Relaxed structures: TiTaCu

Hydrostatic pressure was applied to TiTaCu. The atoms and the lattice relaxed at each pressure.

TiTaCu (P4/nmm), relaxed in rVV10 (Quantum ESPRESSO):
{"group": "P4/nmm", "origin": 2, "cell": {"a": 3.241, "c": 9.08}, "sites": [["Cu", "2c", 0.25, 0.25, 0.0715], ["Ta", "2c", 0.25, 0.25, 0.4084], ["Ti", "2c", 0.25, 0.25, 0.7745]]}

TiTaCu (P4/nmm), relaxed in GAM (VASP):
{"group": "P4/nmm", "origin": 2, "cell": {"a": 3.231, "c": 9.227}, "sites": [["Cu", "2c", 0.25, 0.25, 0.0718], ["Ta", "2c", 0.25, 0.25, 0.4091], ["Ti", "2c", 0.25, 0.25, 0.7709]]}

TiTaCu (P4/nmm), relaxed in HISS (our DFT code):
{"group": "P4/nmm", "origin": 2, "cell": {"a": 3.184, "c": 9.207}, "sites": [["Cu", "2c", 0.25, 0.25, 0.0696], ["Ta", "2c", 0.25, 0.25, 0.4067], ["Ti", "2c", 0.25, 0.25, 0.7758]]}

TiTaCu (P4/nmm), relaxed in vdW-DF-cx (SIESTA):
{"group": "P4/nmm", "origin": 2, "cell": {"a": 3.193, "c": 8.992}, "sites": [["Cu", "2c", 0.25, 0.25, 0.0703], ["Ta", "2c", 0.25, 0.25, 0.4085], ["Ti", "2c", 0.25, 0.25, 0.7749]]}

TiTaCu (P4/nmm), at 3 GPa, relaxed in r2SCAN (our DFT code):
{"group": "P4/nmm", "origin": 2, "cell": {"a": 3.189, "c": 8.961}, "sites": [["Cu", "2c", 0.25, 0.25, 0.0698], ["Ta", "2c", 0.25, 0.25, 0.4088], ["Ti", "2c", 0.25, 0.25, 0.7758]]}

TiTaCu (P4/nmm), at 3 GPa, relaxed in PBEsol (our DFT code):
{"group": "P4/nmm", "origin": 2, "cell": {"a": 3.167, "c": 8.894}, "sites": [["Cu", "2c", 0.25, 0.25, 0.0699], ["Ta", "2c", 0.25, 0.25, 0.4085], ["Ti", "2c", 0.25, 0.25, 0.7753]]}

TiTaCu (P4/nmm), at 3 GPa, relaxed in r2SCAN+SOC (our DFT code):
{"group": "P4/nmm", "origin": 2, "cell": {"a": 3.184, "c": 8.98}, "sites": [["Cu", "2c", 0.25, 0.25, 0.0697], ["Ta", "2c", 0.25, 0.25, 0.4083], ["Ti", "2c", 0.25, 0.25, 0.776]]}

TiTaCu (P4/nmm), at 3 GPa, relaxed in HSE06 (our DFT code):
{"group": "P4/nmm", "origin": 2, "cell": {"a": 3.188, "c": 9.045}, "sites": [["Cu", "2c", 0.25, 0.25, 0.0699], ["Ta", "2c", 0.25, 0.25, 0.4079], ["Ti", "2c", 0.25, 0.25, 0.7741]]}

TiTaCu (P4/nmm), at 3 GPa, relaxed in HISS (our DFT code):
{"group": "P4/nmm", "origin": 2, "cell": {"a": 3.165, "c": 9.151}, "sites": [["Cu", "2c", 0.25, 0.25, 0.0693], ["Ta", "2c", 0.25, 0.25, 0.4063], ["Ti", "2c", 0.25, 0.25, 0.7766]]}

TiTaCu (P4/nmm), at 3 GPa, relaxed in vdW-DF-cx (SIESTA):
{"group": "P4/nmm", "origin": 2, "cell": {"a": 3.17, "c": 8.949}, "sites": [["Cu", "2c", 0.25, 0.25, 0.07], ["Ta", "2c", 0.25, 0.25, 0.408], ["Ti", "2c", 0.25, 0.25, 0.7756]]}

TiTaCu (P4/nmm), at 6 GPa, relaxed in r2SCAN (our DFT code):
{"group": "P4/nmm", "origin": 2, "cell": {"a": 3.17, "c": 8.918}, "sites": [["Cu", "2c", 0.25, 0.25, 0.0696], ["Ta", "2c", 0.25, 0.25, 0.4084], ["Ti", "2c", 0.25, 0.25, 0.7762]]}

TiTaCu (P4/nmm), at 6 GPa, relaxed in PBEsol (our DFT code):
{"group": "P4/nmm", "origin": 2, "cell": {"a": 3.148, "c": 8.853}, "sites": [["Cu", "2c", 0.25, 0.25, 0.0697], ["Ta", "2c", 0.25, 0.25, 0.4081], ["Ti", "2c", 0.25, 0.25, 0.7756]]}

TiTaCu (P4/nmm), at 6 GPa, relaxed in r2SCAN+SOC (our DFT code):
{"group": "P4/nmm", "origin": 2, "cell": {"a": 3.165, "c": 8.937}, "sites": [["Cu", "2c", 0.25, 0.25, 0.0695], ["Ta", "2c", 0.25, 0.25, 0.4079], ["Ti", "2c", 0.25, 0.25, 0.7764]]}

TiTaCu (P4/nmm), at 6 GPa, relaxed in HSE06 (our DFT code):
{"group": "P4/nmm", "origin": 2, "cell": {"a": 3.17, "c": 8.991}, "sites": [["Cu", "2c", 0.25, 0.25, 0.0698], ["Ta", "2c", 0.25, 0.25, 0.4076], ["Ti", "2c", 0.25, 0.25, 0.7746]]}

TiTaCu (P4/nmm), at 6 GPa, relaxed in HISS (our DFT code):
{"group": "P4/nmm", "origin": 2, "cell": {"a": 3.147, "c": 9.098}, "sites": [["Cu", "2c", 0.25, 0.25, 0.0691], ["Ta", "2c", 0.25, 0.25, 0.4061], ["Ti", "2c", 0.25, 0.25, 0.7771]]}

TiTaCu (P4/nmm), at 6 GPa, relaxed in vdW-DF-cx (SIESTA):
{"group": "P4/nmm", "origin": 2, "cell": {"a": 3.152, "c": 8.905}, "sites": [["Cu", "2c", 0.25, 0.25, 0.0699], ["Ta", "2c", 0.25, 0.25, 0.4077], ["Ti", "2c", 0.25, 0.25, 0.7759]]}

TiTaCu (P4/nmm), at 9 GPa, relaxed in r2SCAN (our DFT code):
{"group": "P4/nmm", "origin": 2, "cell": {"a": 3.152, "c": 8.878}, "sites": [["Cu", "2c", 0.25, 0.25, 0.0695], ["Ta", "2c", 0.25, 0.25, 0.408], ["Ti", "2c", 0.25, 0.25, 0.7765]]}

TiTaCu (P4/nmm), at 9 GPa, relaxed in PBEsol (our DFT code):
{"group": "P4/nmm", "origin": 2, "cell": {"a": 3.13, "c": 8.814}, "sites": [["Cu", "2c", 0.25, 0.25, 0.0696], ["Ta", "2c", 0.25, 0.25, 0.4078], ["Ti", "2c", 0.25, 0.25, 0.7759]]}

TiTaCu (P4/nmm), at 9 GPa, relaxed in rVV10 (Quantum ESPRESSO):
{"group": "P4/nmm", "origin": 2, "cell": {"a": 3.179, "c": 8.946}, "sites": [["Cu", "2c", 0.25, 0.25, 0.0708], ["Ta", "2c", 0.25, 0.25, 0.4072], ["Ti", "2c", 0.25, 0.25, 0.776]]}

TiTaCu (P4/nmm), at 9 GPa, relaxed in GAM (VASP):
{"group": "P4/nmm", "origin": 2, "cell": {"a": 3.167, "c": 9.061}, "sites": [["Cu", "2c", 0.25, 0.25, 0.0709], ["Ta", "2c", 0.25, 0.25, 0.4075], ["Ti", "2c", 0.25, 0.25, 0.7733]]}

TiTaCu (P4/nmm), at 9 GPa, relaxed in r2SCAN+SOC (our DFT code):
{"group": "P4/nmm", "origin": 2, "cell": {"a": 3.147, "c": 8.896}, "sites": [["Cu", "2c", 0.25, 0.25, 0.0693], ["Ta", "2c", 0.25, 0.25, 0.4076], ["Ti", "2c", 0.25, 0.25, 0.7767]]}

TiTaCu (P4/nmm), at 9 GPa, relaxed in HSE06 (our DFT code):
{"group": "P4/nmm", "origin": 2, "cell": {"a": 3.153, "c": 8.942}, "sites": [["Cu", "2c", 0.25, 0.25, 0.0696], ["Ta", "2c", 0.25, 0.25, 0.4073], ["Ti", "2c", 0.25, 0.25, 0.775]]}

TiTaCu (P4/nmm), at 9 GPa, relaxed in HISS (our DFT code):
{"group": "P4/nmm", "origin": 2, "cell": {"a": 3.131, "c": 9.048}, "sites": [["Cu", "2c", 0.25, 0.25, 0.069], ["Ta", "2c", 0.25, 0.25, 0.4059], ["Ti", "2c", 0.25, 0.25, 0.7776]]}

TiTaCu (P4/nmm), at 9 GPa, relaxed in vdW-DF-cx (SIESTA):
{"group": "P4/nmm", "origin": 2, "cell": {"a": 3.136, "c": 8.862}, "sites": [["Cu", "2c", 0.25, 0.25, 0.0699], ["Ta", "2c", 0.25, 0.25, 0.4074], ["Ti", "2c", 0.25, 0.25, 0.7761]]}
